Relaxed structures: Mg3ZnO4

In Mg3ZnO4, one Zn atom in 4 was replaced by Al, Cu or Ag. All runs used one cell of 32 atoms, in which the atoms and the lattice relaxed.

Al substituting for Zn in Mg3ZnO4 (Pm-3m), 1 in 4, relaxed in PBEsol (Quantum ESPRESSO):
{"group": "Im-3m", "cell": {"a": 8.483}, "sites": [["Al", "2a", 0, 0, 0], ["Mg", "24h", 0, 0.2499, 0.2499], ["O", "8c", 0.25, 0.25, 0.25], ["O", "12d", 0, 0.25, 0.5], ["O", "12e", 0, 0, 0.2299], ["Zn", "6b", 0, 0, 0.5]]}

Cu substituting for Zn in Mg3ZnO4 (Pm-3m), 1 in 4, spin-polarized, relaxed in PBEsol (Quantum ESPRESSO):
{"group": "Im-3m", "cell": {"a": 8.447}, "sites": [["Cu", "2a", 0, 0, 0], ["Mg", "24h", 0, 0.2494, 0.2494], ["O", "8c", 0.25, 0.25, 0.25], ["O", "12d", 0, 0.25, 0.5], ["O", "12e", 0, 0, 0.2512], ["Zn", "6b", 0, 0, 0.5]]}

Ag substituting for Zn in Mg3ZnO4 (Pm-3m), 1 in 4, spin-polarized, relaxed in PBEsol (Quantum ESPRESSO):
{"group": "Im-3m", "cell": {"a": 8.522}, "sites": [["Ag", "2a", 0, 0, 0], ["Mg", "24h", 0, 0.2513, 0.2513], ["O", "8c", 0.25, 0.25, 0.25], ["O", "12d", 0, 0.25, 0.5], ["O", "12e", 0, 0, 0.2644], ["Zn", "6b", 0, 0, 0.5]]}
